Relaxed structures: InScO3

Biaxial strain was applied to InScO3 in the (11-20) plane. Positive strain is tensile. The atoms and the rest of the lattice relaxed, so that the only stress is the imposed one.

InScO3 (P3m1), -2.4% biaxial strain in the (11-20) plane, relaxed in r2SCAN (VASP):
{"group": "Cm", "cell": {"a": 5.719, "b": 3.467, "c": 5.82, "beta": 90.0}, "sites": [["In", "2a", 0.1614, 0.5, 0.2258], ["O", "2a", 0.0027, 0, 0.362], ["O", "2a", 0.1656, 0.5, 0.6674], ["O", "2a", 0.33, 0, 0.0013], ["Sc", "2a", 0.0069, 0, 0.7436]]}

InScO3 (P3m1), -2.4% biaxial strain in the (11-20) plane, relaxed in PBEsol (GPAW):
{"group": "Cm", "cell": {"a": 5.687, "b": 3.447, "c": 5.796, "beta": 90.0}, "sites": [["In", "2a", 0.1616, 0.5, 0.2239], ["O", "2a", 0.0029, 0, 0.3635], ["O", "2a", 0.1657, 0.5, 0.6687], ["O", "2a", 0.3295, 0, 0.0002], ["Sc", "2a", 0.0069, 0, 0.7438]]}

InScO3 (P3m1), -1.2% biaxial strain in the (11-20) plane, relaxed in r2SCAN (VASP):
{"group": "Cm", "cell": {"a": 5.79, "b": 3.424, "c": 5.892, "beta": 90.0}, "sites": [["In", "2a", 0.164, 0.5, 0.2243], ["O", "2a", 0.0012, 0, 0.3623], ["O", "2a", 0.1664, 0.5, 0.6685], ["O", "2a", 0.3313, 0, 0.0018], ["Sc", "2a", 0.0037, 0, 0.743]]}

InScO3 (P3m1), -1.2% biaxial strain in the (11-20) plane, relaxed in PBEsol (GPAW):
{"group": "Cm", "cell": {"a": 5.756, "b": 3.404, "c": 5.867, "beta": 90.0}, "sites": [["In", "2a", 0.1641, 0.5, 0.2224], ["O", "2a", 0.0013, 0, 0.3638], ["O", "2a", 0.1665, 0.5, 0.6699], ["O", "2a", 0.331, 0, 0.0008], ["Sc", "2a", 0.0037, 0, 0.7431]]}

InScO3 (P3m1), +1.2% biaxial strain in the (11-20) plane, relaxed in r2SCAN (VASP):
{"group": "Cm", "cell": {"a": 5.93, "b": 3.346, "c": 6.035, "beta": 90.0}, "sites": [["In", "2a", 0.3307, 0, 0.7785], ["O", "2a", 0.0009, 0, 0.6376], ["O", "2a", 0.1638, 0.5, 0.9968], ["O", "2a", 0.3337, 0, 0.3286], ["Sc", "2a", 0.0042, 0, 0.2585]]}

InScO3 (P3m1), +1.2% biaxial strain in the (11-20) plane, relaxed in PBEsol (GPAW):
{"group": "Cm", "cell": {"a": 5.896, "b": 3.326, "c": 6.01, "beta": 90.0}, "sites": [["In", "2a", 0.3308, 0, 0.7802], ["O", "2a", 0.0011, 0, 0.6361], ["O", "2a", 0.1633, 0.5, 0.9978], ["O", "2a", 0.3338, 0, 0.3275], ["Sc", "2a", 0.0043, 0, 0.2584]]}

InScO3 (P3m1), +2.4% biaxial strain in the (11-20) plane, relaxed in r2SCAN (VASP):
{"group": "Cm", "cell": {"a": 6.001, "b": 3.311, "c": 6.107, "beta": 90.0}, "sites": [["In", "2a", 0.3282, 0, 0.78], ["O", "2a", 0.0017, 0, 0.6378], ["O", "2a", 0.1598, 0.5, 0.996], ["O", "2a", 0.3348, 0, 0.3268], ["Sc", "2a", 0.0089, 0, 0.2594]]}

InScO3 (P3m1), +2.4% biaxial strain in the (11-20) plane, relaxed in PBEsol (GPAW):
{"group": "Cm", "cell": {"a": 5.966, "b": 3.291, "c": 6.081, "beta": 90.0}, "sites": [["In", "2a", 0.3284, 0, 0.7815], ["O", "2a", 0.002, 0, 0.6363], ["O", "2a", 0.1587, 0.5, 0.9971], ["O", "2a", 0.335, 0, 0.3258], ["Sc", "2a", 0.0091, 0, 0.2592]]}

InScO3 (P3m1), +2.4% biaxial strain in the (11-20) plane, other dimensions held, relaxed in r2SCAN (VASP):
{"group": "Cm", "cell": {"a": 6.001, "b": 3.383, "c": 6.107, "beta": 90.0}, "sites": [["In", "2a", 0.3306, 0, 0.7814], ["O", "2a", 0.0007, 0, 0.6377], ["O", "2a", 0.1629, 0.5, 0.9931], ["O", "2a", 0.3343, 0, 0.3242], ["Sc", "2a", 0.0049, 0, 0.2635]]}

InScO3 (P3m1), +2.4% biaxial strain in the (11-20) plane, other dimensions held, relaxed in PBEsol (GPAW):
{"group": "Cm", "cell": {"a": 5.966, "b": 3.364, "c": 6.081, "beta": 90.0}, "sites": [["In", "2a", 0.3306, 0, 0.783], ["O", "2a", 0.0008, 0, 0.6363], ["O", "2a", 0.1622, 0.5, 0.9942], ["O", "2a", 0.3345, 0, 0.3231], ["Sc", "2a", 0.0051, 0, 0.2635]]}
